Relaxed structures: CdInAlO4

In CdInAlO4, one Cd atom in 4 was replaced by Ga or Ag. All runs used one cell of 28 atoms, in which the atoms and the lattice relaxed.

Ga substituting for Cd in CdInAlO4 (R3m), 1 in 4, relaxed in PBE (VASP):
{"group": "R3m", "cell": {"a": 6.717, "c": 26.9}, "sites": [["Al", "3a", 0, 0, 0.2141], ["Al", "9b", 0.0007, 0.5003, 0.2161], ["Cd", "9b", 0.1693, 0.3386, 0.1116], ["Ga", "3a", 0, 0, 0.7823], ["In", "3a", 0, 0, 0.9882], ["In", "9b", 0.0011, 0.5005, 0.993], ["O", "3a", 0, 0, 0.1461], ["O", "3a", 0, 0, 0.2832], ["O", "3a", 0, 0, 0.7107], ["O", "3a", 0, 0, 0.8883], ["O", "9b", 0.0026, 0.5013, 0.6971], ["O", "9b", 0.013, 0.5065, 0.2862], ["O", "9b", 0.171, 0.3419, 0.2133], ["O", "9b", 0.1858, 0.3716, 0.4784]]}

Ag substituting for Cd in CdInAlO4 (R3m), 1 in 4, spin-polarized, relaxed in PBE (VASP):
{"group": "R3m", "cell": {"a": 6.677, "c": 27.538}, "sites": [["Ag", "3a", 0, 0, 0.2247], ["Al", "3a", 0, 0, 0.7842], ["Al", "9b", 0.0015, 0.5008, 0.7835], ["Cd", "9b", 0.1668, 0.3336, 0.5555], ["In", "3a", 0, 0, 0.009], ["In", "9b", 0.0002, 0.5001, 0.0096], ["O", "3a", 0, 0, 0.1157], ["O", "3a", 0, 0, 0.304], ["O", "3a", 0, 0, 0.7146], ["O", "3a", 0, 0, 0.8518], ["O", "9b", 0.0004, 0.5002, 0.1156], ["O", "9b", 0.0008, 0.5004, 0.3018], ["O", "9b", 0.002, 0.501, 0.8515], ["O", "9b", 0.0022, 0.5011, 0.7145]]}
